Computed properties of La2PbSn5 (Pmmm)

La2PbSn5 was derived from Ca2PbSn5 (Pmmm; itself made from CaSn3 by substitution) by replacing Ca by La.

Method
VASP relaxed the cell in PBEsol, with PBE PAW potentials (Sn_d, La, Pb_d), a 450 eV cutoff, Gaussian smearing of 0.1 eV. A copy was also relaxed with the machine-learned potential PET-OMat-S.

Computing times, on virtual CPUs of a shared server
Method | k-points | One run
PBEsol (VASP) | 8×8×4 | 3 min on 4 CPUs
r2SCAN (VASP) | 8×8×4 | 6.5 min on 6 CPUs
PET-OMat-S | n/a | under 1 s on 1 CPU
One run is the wall time to compute the 8-atom cell from scratch, at fixed geometry with those k-points, plus any analysis of its bands, orbitals and charges, which differs between methods.

The density of states is a broadened average over interpolated bands, and can be 20% or more from the value at the Fermi level itself.

Structure
{"space_group": "Pmmm (No. 47)", "abc_angstrom": [4.755, 4.76, 9.52], "angles": [90, 90, 90], "sites": [["La", "2q", 0, 0, 0.2548], ["Sn", "2t", 0.5, 0.5, 0.2539], ["Sn", "1b", 0.5, 0, 0], ["Sn", "1g", 0, 0.5, 0.5], ["Sn", "1d", 0.5, 0, 0.5], ["Pb", "1e", 0, 0.5, 0]]}

Properties
Method | Formation energy (eV/atom) | Volume per atom (Å³) | Bulk modulus (GPa) | Density of states within 0.4 eV of E_F (states/eV per atom)
PBEsol | −0.623 | 26.93 | n/a | 0.56
PET-OMat-S | −0.557 | 28.42 | 52 | n/a

It has no band gap in PBEsol.

Stability
At 0 K, PET-OMat-S finds no imaginary vibration in a supercell of 32 atoms.